Relaxed structures: Mg7Ge7CN13

A second C atom was put on N sites at different distances from the first, in C-doped MgGeN2. All runs used one cell of 28 atoms, in which the atoms and the lattice relaxed.

Mg7Ge7CN13 (R3), spin-polarized, relaxed in PBEsol:
{"group": "R3", "cell": {"a": 7.903, "c": 14.878}, "sites": [["C", "3a", 0, 0, 0.9775], ["Ge", "3a", 0, 0, 0.7142], ["Ge", "9b", 0.0458, 0.8093, 0.3807], ["Ge", "9b", 0.1409, 0.4255, 0.7126], ["Mg", "3a", 0, 0, 0.2128], ["Mg", "9b", 0.0488, 0.8065, 0.8805], ["Mg", "9b", 0.1425, 0.4296, 0.2143], ["N", "3a", 0, 0, 0.4556], ["N", "9b", 0.0439, 0.8095, 0.64], ["N", "9b", 0.0491, 0.8073, 0.1232], ["N", "9b", 0.1425, 0.4294, 0.4555], ["N", "9b", 0.1432, 0.4326, 0.9732]]}

Mg7Ge7C2N12 (P-1), close pair, relaxed in PBEsol:
{"group": "P-1", "cell": {"a": 6.707, "b": 6.78, "c": 6.792, "alpha": 71.76, "beta": 71.25, "gamma": 72.79}, "sites": [["C", "2i", 0.1445, 0.5843, 0.9569], ["Ge", "1b", 0, 0, 0.5], ["Ge", "2i", 0.1585, 0.2666, 0.0794], ["Ge", "2i", 0.2775, 0.5684, 0.6442], ["Ge", "2i", 0.4302, 0.8502, 0.2202], ["Mg", "1e", 0.5, 0.5, 0], ["Mg", "2i", 0.0675, 0.6414, 0.2889], ["Mg", "2i", 0.2102, 0.9356, 0.853], ["Mg", "2i", 0.3616, 0.2131, 0.4292], ["N", "2i", 0.0355, 0.304, 0.3948], ["N", "2i", 0.1225, 0.969, 0.1877], ["N", "2i", 0.2667, 0.2485, 0.7545], ["N", "2i", 0.3096, 0.8818, 0.5291], ["N", "2i", 0.4016, 0.5437, 0.3301], ["N", "2i", 0.4647, 0.1686, 0.0966]]}

Mg7Ge7C2N12 (P-1), middle pair, spin-polarized, relaxed in PBEsol:
{"group": "P-1", "cell": {"a": 6.73, "b": 6.765, "c": 6.767, "alpha": 72.1, "beta": 71.89, "gamma": 72.34}, "sites": [["C", "2i", 0.3122, 0.3824, 0.0199], ["Ge", "1c", 0, 0.5, 0], ["Ge", "2i", 0.1397, 0.7866, 0.5712], ["Ge", "2i", 0.2897, 0.0682, 0.1472], ["Ge", "2i", 0.431, 0.3602, 0.7131], ["Mg", "1f", 0.5, 0, 0.5], ["Mg", "2i", 0.0725, 0.1463, 0.7853], ["Mg", "2i", 0.2143, 0.4276, 0.3598], ["Mg", "2i", 0.3505, 0.7228, 0.9259], ["N", "2i", 0.024, 0.8185, 0.8809], ["N", "2i", 0.1152, 0.4759, 0.6808], ["N", "2i", 0.1702, 0.0952, 0.4593], ["N", "2i", 0.2549, 0.7604, 0.2617], ["N", "2i", 0.3993, 0.0437, 0.8294], ["N", "2i", 0.4562, 0.6731, 0.5925]]}

Mg7Ge7C2N12 (R-3), far pair, spin-polarized, relaxed in PBEsol:
{"group": "R-3", "cell": {"a": 7.908, "c": 15.041}, "sites": [["C", "6c", 0, 0, 0.2385], ["Ge", "3b", 0, 0, 0.5], ["Ge", "18f", 0.0462, 0.8082, 0.167], ["Mg", "3a", 0, 0, 0], ["Mg", "18f", 0.0467, 0.8071, 0.6654], ["N", "18f", 0.0439, 0.8085, 0.4265], ["N", "18f", 0.0479, 0.8083, 0.9095]]}
